Relaxed structures: LaYO3

In LaYO3, every Y atom was replaced by Al, Sc or Ti. Each began in the structure of LaYO3, and the atoms and the lattice relaxed within its symmetry.

LaAlO3 (P3m1), unstable to distortion according to a learned potential, relaxed in PBE (GPAW):
{"group": "P3m1", "cell": {"a": 3.546, "c": 6.367}, "sites": [["Al", "1c", "2/3", "1/3", 0.6799], ["La", "1a", 0, 0, 0.1883], ["O", "1a", 0, 0, 0.7114], ["O", "1b", "1/3", "2/3", 0.0185], ["O", "1c", "2/3", "1/3", 0.4019]]}

LaTiO3 (P3m1), held on the lattice of LaYO3, spin-polarized, relaxed in PBE (GPAW):
{"group": "P3m1", "cell": {"a": 3.812, "c": 6.049}, "sites": [["La", "1a", 0, 0, 0.1871], ["O", "1a", 0, 0, 0.7032], ["O", "1b", "1/3", "2/3", 0.0357], ["O", "1c", "2/3", "1/3", 0.3856], ["Ti", "1c", "2/3", "1/3", 0.6884]]}
